Relaxed structures: Ca3SiO

In Ca3SiO, one Si atom in 7 was replaced by P, As or Bi. All runs used one cell of 35 atoms, in which the atoms and the lattice relaxed.

P substituting for Si in Ca3SiO (Pm-3m), 1 in 7, relaxed in r2SCAN:
{"group": "R-3", "cell": {"a": 17.525, "c": 8.114}, "sites": [["Ca", "9e", 0, 0.5, 0], ["Ca", "18f", 0.024, 0.4047, 0.3325], ["Ca", "18f", 0.0242, 0.9044, 0.3349], ["Ca", "18f", 0.0721, 0.2158, 0.9994], ["O", "3b", 0, 0, 0.5], ["O", "18f", 0.0474, 0.8102, 0.1662], ["P", "3a", 0, 0, 0], ["Si", "18f", 0.0472, 0.8104, 0.6685]]}

P substituting for Si in Ca3SiO (Pm-3m), 1 in 7, relaxed in PBEsol:
{"group": "R-3", "cell": {"a": 17.386, "c": 8.049}, "sites": [["Ca", "9e", 0, 0.5, 0], ["Ca", "18f", 0.024, 0.4047, 0.3325], ["Ca", "18f", 0.0242, 0.9045, 0.3347], ["Ca", "18f", 0.0721, 0.2156, 0.9994], ["O", "3b", 0, 0, 0.5], ["O", "18f", 0.0474, 0.8102, 0.1662], ["P", "3a", 0, 0, 0], ["Si", "18f", 0.0473, 0.8103, 0.6683]]}

P substituting for Si in Ca3SiO (Pm-3m), 1 in 7, relaxed in r2SCAN+D3(BJ)-ATM:
{"group": "R-3", "cell": {"a": 17.444, "c": 8.077}, "sites": [["Ca", "9e", 0, 0.5, 0], ["Ca", "18f", 0.024, 0.4047, 0.3325], ["Ca", "18f", 0.0241, 0.9044, 0.3349], ["Ca", "18f", 0.0721, 0.2157, 0.9995], ["O", "3b", 0, 0, 0.5], ["O", "18f", 0.0474, 0.8102, 0.1662], ["P", "3a", 0, 0, 0], ["Si", "18f", 0.0473, 0.8104, 0.6685]]}

As substituting for Si in Ca3SiO (Pm-3m), 1 in 7, relaxed in r2SCAN:
{"group": "R-3", "cell": {"a": 17.546, "c": 8.124}, "sites": [["As", "3a", 0, 0, 0], ["Ca", "9e", 0, 0.5, 0], ["Ca", "18f", 0.0242, 0.4045, 0.3315], ["Ca", "18f", 0.0247, 0.9044, 0.3358], ["Ca", "18f", 0.0727, 0.217, 0.9986], ["O", "3b", 0, 0, 0.5], ["O", "18f", 0.0475, 0.81, 0.1664], ["Si", "18f", 0.0473, 0.8103, 0.6684]]}

As substituting for Si in Ca3SiO (Pm-3m), 1 in 7, relaxed in PBEsol:
{"group": "R-3", "cell": {"a": 17.41, "c": 8.06}, "sites": [["As", "3a", 0, 0, 0], ["Ca", "9e", 0, 0.5, 0], ["Ca", "18f", 0.0241, 0.4045, 0.3319], ["Ca", "18f", 0.0243, 0.9042, 0.3357], ["Ca", "18f", 0.0725, 0.2167, 0.9991], ["O", "3b", 0, 0, 0.5], ["O", "18f", 0.0475, 0.81, 0.1664], ["Si", "18f", 0.0474, 0.8103, 0.6682]]}

As substituting for Si in Ca3SiO (Pm-3m), 1 in 7, relaxed in r2SCAN+D3(BJ)-ATM:
{"group": "R-3", "cell": {"a": 17.468, "c": 8.087}, "sites": [["As", "3a", 0, 0, 0], ["Ca", "9e", 0, 0.5, 0], ["Ca", "18f", 0.0242, 0.4045, 0.3316], ["Ca", "18f", 0.0246, 0.9043, 0.3358], ["Ca", "18f", 0.0727, 0.2169, 0.9988], ["O", "3b", 0, 0, 0.5], ["O", "18f", 0.0475, 0.81, 0.1664], ["Si", "18f", 0.0473, 0.8103, 0.6684]]}

Bi substituting for Si in Ca3SiO (Pm-3m), 1 in 7, relaxed in r2SCAN:
{"group": "R-3", "cell": {"a": 17.632, "c": 8.165}, "sites": [["Bi", "3a", 0, 0, 0], ["Ca", "9e", 0, 0.5, 0], ["Ca", "18f", 0.0245, 0.4037, 0.3293], ["Ca", "18f", 0.0253, 0.9033, 0.3394], ["Ca", "18f", 0.0743, 0.2205, 0.9974], ["O", "3b", 0, 0, 0.5], ["O", "18f", 0.0476, 0.8093, 0.1672], ["Si", "18f", 0.0474, 0.81, 0.6679]]}

Bi substituting for Si in Ca3SiO (Pm-3m), 1 in 7, relaxed in PBEsol:
{"group": "R-3", "cell": {"a": 17.491, "c": 8.098}, "sites": [["Bi", "3a", 0, 0, 0], ["Ca", "9e", 0, 0.5, 0], ["Ca", "18f", 0.0245, 0.4038, 0.3294], ["Ca", "18f", 0.0253, 0.9033, 0.3393], ["Ca", "18f", 0.0743, 0.2204, 0.9975], ["O", "3b", 0, 0, 0.5], ["O", "18f", 0.0476, 0.8093, 0.1671], ["Si", "18f", 0.0474, 0.81, 0.6679]]}

Bi substituting for Si in Ca3SiO (Pm-3m), 1 in 7, relaxed in r2SCAN+D3(BJ)-ATM:
{"group": "R-3", "cell": {"a": 17.55, "c": 8.127}, "sites": [["Bi", "3a", 0, 0, 0], ["Ca", "9e", 0, 0.5, 0], ["Ca", "18f", 0.0245, 0.4038, 0.3294], ["Ca", "18f", 0.0253, 0.9033, 0.3394], ["Ca", "18f", 0.0743, 0.2205, 0.9975], ["O", "3b", 0, 0, 0.5], ["O", "18f", 0.0476, 0.8094, 0.1671], ["Si", "18f", 0.0474, 0.81, 0.6679]]}
